Relaxed structures: Ta2V2CN

In Ta2V2CN, every V atom was replaced by Nb or Mo. Each began in the structure of Ta2V2CN, and the atoms and the lattice relaxed within its symmetry.

Ta2V2CN (Pm), relaxed in PBEsol (our DFT code):
{"group": "Pm", "cell": {"a": 4.639, "b": 2.992, "c": 5.18, "beta": 90.04}, "sites": [["C", "1a", 0.0178, 0, 0.0001], ["N", "1b", 0.0151, 0.5, 0.4998], ["Ta", "1a", 0.742, 0, 0.3325], ["Ta", "1b", 0.7406, 0.5, 0.8334], ["V", "1a", 0.2408, 0, 0.6649], ["V", "1b", 0.2437, 0.5, 0.1694]]}

Ta2V2CN (Pm), relaxed in optPBE-vdW (VASP):
{"group": "Pm", "cell": {"a": 4.693, "b": 3.029, "c": 5.242, "beta": 90.07}, "sites": [["C", "1a", 0.0175, 0, 0.0001], ["N", "1b", 0.0147, 0.5, 0.4997], ["Ta", "1a", 0.74, 0, 0.3319], ["Ta", "1b", 0.7391, 0.5, 0.8333], ["V", "1a", 0.2433, 0, 0.6659], ["V", "1b", 0.2453, 0.5, 0.1692]]}

Ta2V2CN (Pm), relaxed in BLYP (VASP):
{"group": "Pm", "cell": {"a": 4.73, "b": 3.062, "c": 5.301, "beta": 90.07}, "sites": [["C", "1a", 0.0167, 0, 0.0001], ["N", "1b", 0.0141, 0.5, 0.4997], ["Ta", "1a", 0.741, 0, 0.3316], ["Ta", "1b", 0.7403, 0.5, 0.8335], ["V", "1a", 0.243, 0, 0.6662], ["V", "1b", 0.2449, 0.5, 0.169]]}

Ta2Nb2CN (Pm), relaxed in PBEsol (our DFT code):
{"group": "Pm", "cell": {"a": 4.869, "b": 3.102, "c": 5.368, "beta": 90.09}, "sites": [["C", "1a", 0.9995, 0, 0.9998], ["N", "1b", 0.9972, 0.5, 0.5002], ["Nb", "1a", 0.2505, 0, 0.6669], ["Nb", "1b", 0.2523, 0.5, 0.1677], ["Ta", "1a", 0.7513, 0, 0.3324], ["Ta", "1b", 0.7491, 0.5, 0.833]]}

Ta2Nb2CN (Pm), relaxed in BLYP (VASP):
{"group": "Pm", "cell": {"a": 4.968, "b": 3.177, "c": 5.498, "beta": 90.08}, "sites": [["C", "1a", 0.9974, 0, 0.9997], ["N", "1b", 0.9938, 0.5, 0.5003], ["Nb", "1a", 0.2545, 0, 0.668], ["Nb", "1b", 0.2552, 0.5, 0.1674], ["Ta", "1a", 0.7502, 0, 0.3313], ["Ta", "1b", 0.7489, 0.5, 0.8333]]}

Ta2Mo2CN (Pm), relaxed in PBEsol (our DFT code):
{"group": "Pm", "cell": {"a": 4.68, "b": 3.078, "c": 5.33, "beta": 90.02}, "sites": [["C", "1a", 0.0074, 0, 0.9995], ["Mo", "1a", 0.2473, 0, 0.6687], ["Mo", "1b", 0.2484, 0.5, 0.1644], ["N", "1b", 0.0019, 0.5, 0.5002], ["Ta", "1a", 0.7509, 0, 0.333], ["Ta", "1b", 0.7441, 0.5, 0.8342]]}

Ta2Mo2CN (Pm), relaxed in optPBE-vdW (VASP):
{"group": "Pm", "cell": {"a": 4.733, "b": 3.117, "c": 5.397, "beta": 90.02}, "sites": [["C", "1a", 0.0068, 0, 0.9993], ["Mo", "1a", 0.2503, 0, 0.6702], ["Mo", "1b", 0.2504, 0.5, 0.1633], ["N", "1b", 0.0001, 0.5, 0.5003], ["Ta", "1a", 0.75, 0, 0.3324], ["Ta", "1b", 0.7423, 0.5, 0.8346]]}

Ta2Mo2CN (Pm), relaxed in BLYP (VASP):
{"group": "Pm", "cell": {"a": 4.764, "b": 3.153, "c": 5.462, "beta": 90.02}, "sites": [["C", "1a", 0.0064, 0, 0.9992], ["Mo", "1a", 0.2501, 0, 0.6717], ["Mo", "1b", 0.2502, 0.5, 0.1619], ["N", "1b", 0.9988, 0.5, 0.5003], ["Ta", "1a", 0.7522, 0, 0.3321], ["Ta", "1b", 0.7423, 0.5, 0.8349]]}

Ta2Nb2CN (Pm), held on the lattice of Ta2V2CN, relaxed in r2SCAN (our DFT code):
{"group": "Pm", "cell": {"a": 4.67, "b": 3.004, "c": 5.199, "beta": 90.1}, "sites": [["C", "1a", 0.9997, 0, 0.9997], ["N", "1b", 0.9973, 0.5, 0.5003], ["Nb", "1a", 0.2576, 0, 0.6666], ["Nb", "1b", 0.2586, 0.5, 0.1677], ["Ta", "1a", 0.7442, 0, 0.3327], ["Ta", "1b", 0.7426, 0.5, 0.8329]]}

Ta2Nb2CN (Pm), held on the lattice of Ta2V2CN, relaxed in PBEsol (our DFT code):
{"group": "Pm", "cell": {"a": 4.639, "b": 2.992, "c": 5.18, "beta": 90.04}, "sites": [["C", "1a", 0.0003, 0, 0.9997], ["N", "1b", 0.9982, 0.5, 0.5003], ["Nb", "1a", 0.2562, 0, 0.6665], ["Nb", "1b", 0.2577, 0.5, 0.1681], ["Ta", "1a", 0.7448, 0, 0.3328], ["Ta", "1b", 0.7428, 0.5, 0.8326]]}

Ta2Nb2CN (Pm), held on the lattice of Ta2V2CN, relaxed in BLYP (VASP):
{"group": "Pm", "cell": {"a": 4.73, "b": 3.062, "c": 5.301, "beta": 90.08}, "sites": [["C", "1a", 0.9984, 0, 0.9997], ["N", "1b", 0.9953, 0.5, 0.5003], ["Nb", "1a", 0.2595, 0, 0.6671], ["Nb", "1b", 0.2601, 0.5, 0.1677], ["Ta", "1a", 0.7439, 0, 0.3321], ["Ta", "1b", 0.7427, 0.5, 0.833]]}
